Relaxed structures: ScTaO4

In ScTaO4, one O atom in 16 (site 2 of 4) was replaced by F or P. All runs used one cell of 24 atoms, in which the atoms and the lattice relaxed.

ScTaO4 (Pmn21), relaxed in r2SCAN:
{"group": "Pmn2_1", "cell": {"a": 3.919, "b": 6.332, "c": 9.413}, "sites": [["O", "2a", 0, 0.006, 0.7582], ["O", "2a", 0, 0.2508, 0.0745], ["O", "2a", 0, 0.4888, 0.7561], ["O", "2a", 0, 0.7511, 0.4076], ["Sc", "2a", 0, 0.7485, 0.6391], ["Ta", "2a", 0, 0.2485, 0.8646]]}

ScTaO4 (Pmn21), relaxed in r2SCAN+D3(BJ)-ATM:
{"group": "Pmn2_1", "cell": {"a": 3.917, "b": 6.324, "c": 9.393}, "sites": [["O", "2a", 0, 0.0058, 0.7583], ["O", "2a", 0, 0.2508, 0.0747], ["O", "2a", 0, 0.4889, 0.756], ["O", "2a", 0, 0.751, 0.4074], ["Sc", "2a", 0, 0.7485, 0.639], ["Ta", "2a", 0, 0.2485, 0.8646]]}

ScTaO4 (Pmn21), relaxed in r2SCANh:
{"group": "Pmn2_1", "cell": {"a": 3.912, "b": 6.32, "c": 9.399}, "sites": [["O", "2a", 0, 0.0066, 0.7581], ["O", "2a", 0, 0.2507, 0.0743], ["O", "2a", 0, 0.489, 0.7563], ["O", "2a", 0, 0.751, 0.4078], ["Sc", "2a", 0, 0.7487, 0.639], ["Ta", "2a", 0, 0.2487, 0.8645]]}

F substituting for O (site 2 of 4) in ScTaO4 (Pmn21), 1 in 16, relaxed in r2SCAN:
24
Lattice="-3.9309 6.3631 -0.0671 -3.9309 -6.3631 0.0671 3.9309 -0.1036 9.4059" pbc="T T T"
O -3.944 1.555 0.685
O -3.918 -4.808 0.752
Sc -5.896 1.689 1.225
Sc -1.965 1.55 1.287
O -1.965 -3.08 2.405
F -5.896 0.012 2.423
O -1.965 -0.029 2.416
O -1.965 3.201 2.42
Ta -1.965 -1.56 3.462
Ta -1.965 4.682 3.465
O -3.936 -1.494 3.849
O 0.005 -1.494 3.849
O -1.965 -1.684 5.431
O -1.965 4.501 5.379
Sc -3.908 -1.718 6.039
Sc -0.023 -1.718 6.039
O -3.938 -0.051 7.094
O 0.007 -0.051 7.094
O 0.058 3.011 7.091
O -0.058 -3.352 7.158
Ta 0.012 1.482 8.108
Ta -0.012 -4.881 8.175
O -1.965 1.541 8.498
O 1.965 1.453 8.529

F substituting for O (site 2 of 4) in ScTaO4 (Pmn21), 1 in 16, relaxed in PBEsol:
24
Lattice="-3.9267 6.3599 -0.0725 -3.9267 -6.3599 0.0725 3.9267 -0.1121 9.3519" pbc="T T T"
O -3.939 1.552 0.69
O -3.915 -4.808 0.762
Sc -5.89 1.687 1.214
Sc -1.963 1.552 1.278
O -1.963 -3.068 2.37
F -5.89 0.017 2.419
O -1.963 -0.017 2.41
O -1.963 3.2 2.406
Ta -1.963 -1.558 3.442
Ta -1.963 4.686 3.444
O -3.934 -1.5 3.824
O 0.007 -1.5 3.824
O -1.963 -1.692 5.406
O -1.963 4.486 5.35
Sc -3.902 -1.728 6.005
Sc -0.024 -1.728 6.005
O -3.934 -0.063 7.045
O 0.007 -0.063 7.045
O 0.057 3.003 7.043
O -0.057 -3.357 7.116
Ta -0.012 -4.888 8.135
Ta 0.012 1.472 8.062
O -1.963 1.528 8.448
O 1.963 1.443 8.477

F substituting for O (site 2 of 4) in ScTaO4 (Pmn21), 1 in 16, relaxed in r2SCAN+D3(BJ)-ATM:
24
Lattice="-3.9272 6.3526 -0.0751 -3.9272 -6.3526 0.0751 3.9272 -0.1154 9.3872" pbc="T T T"
O -3.941 1.54 0.684
O -3.914 -4.812 0.759
Sc -5.891 1.682 1.22
Sc -1.964 1.544 1.281
O -1.964 -3.071 2.395
F -5.891 0.019 2.429
O -1.964 -0.022 2.423
O -1.964 3.204 2.395
Ta -1.964 -1.558 3.459
Ta -1.964 4.674 3.451
O -3.933 -1.492 3.844
O 0.005 -1.492 3.844
O -1.964 -1.699 5.425
O -1.964 4.472 5.363
Sc -3.905 -1.729 6.028
Sc -0.022 -1.729 6.028
O -3.936 -0.058 7.068
O 0.008 -0.058 7.068
O 0.059 3.002 7.083
O -0.059 -3.351 7.158
Ta 0.012 1.469 8.09
Ta -0.012 -4.884 8.165
O 1.964 1.438 8.509
O -1.964 1.527 8.477

F substituting for O (site 2 of 4) in ScTaO4 (Pmn21), 1 in 16, relaxed in HSE06:
24
Lattice="-3.9262 6.3529 -0.0568 -3.9262 -6.3529 0.0568 3.9262 -0.0882 9.406" pbc="T T T"
O -3.913 -4.789 0.731
O -3.94 1.564 0.674
Sc -5.889 1.689 1.23
Sc -1.963 1.543 1.294
O -1.963 -3.096 2.421
O -1.963 -0.051 2.393
F -5.889 -0.002 2.394
O -1.963 3.187 2.425
Ta -1.963 -1.566 3.465
Ta -1.963 4.666 3.473
O -3.925 -1.506 3.862
O -0.001 -1.506 3.862
O -1.963 -1.636 5.439
O -1.963 4.557 5.399
Sc -3.904 -1.694 6.028
Sc -0.022 -1.694 6.028
O -0.056 -3.341 7.136
O -3.929 -0.042 7.121
O 0.003 -0.042 7.121
O 0.056 3.011 7.079
Ta 0.012 1.498 8.105
Ta -0.012 -4.855 8.162
O 1.963 1.478 8.531
O -1.963 1.569 8.501

P substituting for O (site 2 of 4) in ScTaO4 (Pmn21), 1 in 16, spin-polarized, relaxed in r2SCAN (doubtful):
24
Lattice="-3.9058 6.1844 -0.1468 -3.9058 -6.1844 0.1468 3.9058 -0.2197 9.3775" pbc="T T T"
O -3.92 1.548 0.664
O -3.892 -4.637 0.81
Sc -5.859 1.932 1.163
Sc -1.953 1.694 1.271
O -1.953 -2.369 1.889
O -1.953 3.569 1.895
O -1.953 0.424 2.836
Ta -1.953 -1.318 3.394
Ta -1.953 4.655 3.388
P -1.953 -5.271 3.699
O -3.903 -1.497 3.808
O -0.002 -1.497 3.808
O -1.953 3.977 5.191
O -1.953 -1.865 5.321
Sc -3.868 -2.052 5.963
Sc -0.038 -2.052 5.963
O 0.097 2.477 6.895
O -0.097 -3.708 7.042
O -3.917 -0.55 7.227
O 0.011 -0.55 7.227
Ta 0.013 1.08 8.068
Ta -0.013 -5.105 8.214
O -1.953 1.21 8.418
O 1.953 1.085 8.523

P substituting for O (site 2 of 4) in ScTaO4 (Pmn21), 1 in 16, spin-polarized, relaxed in PBEsol:
24
Lattice="-3.8982 6.2086 -0.1367 -3.8982 -6.2086 0.1367 3.8982 -0.2042 9.4184" pbc="T T T"
O -3.912 1.512 0.665
O -3.885 -4.697 0.802
Sc -5.847 1.889 1.16
Sc -1.949 1.642 1.274
O -1.949 -2.462 1.92
O -1.949 3.486 1.946
O -1.949 0.347 2.809
Ta -1.949 -1.382 3.407
Ta -1.949 4.605 3.419
P -1.949 -5.39 3.634
O -3.895 -1.546 3.827
O -0.003 -1.546 3.827
O -1.949 -1.875 5.348
O -1.949 4.014 5.256
Sc -3.864 -1.984 5.998
Sc -0.035 -1.984 5.998
O 0.093 2.625 7.011
O -0.093 -3.584 7.148
O -3.901 -0.426 7.179
O 0.003 -0.426 7.179
Ta 0.013 1.161 8.103
Ta -0.013 -5.048 8.24
O -1.949 1.272 8.455
O 1.949 1.139 8.553

P substituting for O (site 2 of 4) in ScTaO4 (Pmn21), 1 in 16, spin-polarized, relaxed in r2SCAN+D3(BJ)-ATM:
24
Lattice="-3.8955 5.7989 -0.0774 -3.8955 -5.7989 0.0774 3.8955 -0.1038 9.2459" pbc="T T T"
O -3.88 -4.219 0.736
O -3.911 1.58 0.659
Sc -5.843 2.045 1.088
Sc -1.948 1.8 1.23
O -1.948 -1.857 1.713
O -1.948 3.699 1.771
O -1.948 0.766 2.959
Ta -1.948 -1.013 3.358
Ta -1.948 4.597 3.38
P -1.948 -4.571 3.643
O -3.892 -1.268 3.734
O -0.004 -1.268 3.734
O -1.948 3.81 5.15
O -1.948 -1.559 5.292
Sc -3.852 -2.017 5.832
Sc -0.044 -2.017 5.832
O -0.093 -3.814 6.637
O 0.093 1.985 6.559
O -3.925 -0.873 7.44
O 0.03 -0.873 7.44
Ta 0.011 0.87 8.002
Ta -0.011 -4.929 8.079
O -1.948 1.086 8.321
O 1.948 0.995 8.437

P substituting for O (site 2 of 4) in ScTaO4 (Pmn21), 1 in 16, spin-polarized, relaxed in r2SCANh:
24
Lattice="-3.8973 6.1846 -0.1512 -3.8973 -6.1846 0.1512 3.8973 -0.2263 9.3767" pbc="T T T"
O -3.911 1.543 0.657
O -3.884 -4.642 0.808
Sc -5.846 1.922 1.16
Sc -1.949 1.681 1.268
O -1.949 -2.386 1.901
O -1.949 3.55 1.906
O -1.949 0.404 2.825
Ta -1.949 -1.329 3.396
Ta -1.949 4.643 3.386
P -1.949 -5.286 3.697
O -3.895 -1.508 3.814
O -0.002 -1.508 3.814
O -1.949 3.976 5.188
O -1.949 -1.869 5.321
Sc -3.859 -2.05 5.966
Sc -0.039 -2.05 5.966
O 0.096 2.489 6.905
O -0.096 -3.696 7.056
O -3.907 -0.535 7.213
O 0.009 -0.535 7.213
Ta 0.013 1.085 8.062
Ta -0.013 -5.1 8.213
O -1.949 1.215 8.417
O 1.949 1.086 8.52

P substituting for O (site 2 of 4) in ScTaO4 (Pmn21), 1 in 16, spin-polarized, relaxed in HSE06:
24
Lattice="-3.9004 6.243 -0.1407 -3.9004 -6.243 0.1407 3.9004 -0.2114 9.4242" pbc="T T T"
O -3.913 1.552 0.642
O -3.888 -4.691 0.783
Sc -5.851 1.912 1.156
Sc -1.95 1.66 1.268
O -1.95 -2.477 1.953
O -1.95 3.501 1.978
O -1.95 0.334 2.786
Ta -1.95 -1.378 3.414
Ta -1.95 4.638 3.424
P -1.95 -5.413 3.649
O -3.898 -1.553 3.846
O -0.003 -1.553 3.846
O -1.95 4.051 5.255
O -1.95 -1.865 5.356
Sc -3.861 -2.009 6.013
Sc -0.039 -2.009 6.013
O 0.097 2.592 6.975
O -0.097 -3.651 7.116
O -3.902 -0.451 7.212
O 0.002 -0.451 7.212
Ta 0.014 1.154 8.092
Ta -0.014 -5.089 8.233
O -1.95 1.277 8.455
O 1.95 1.136 8.554
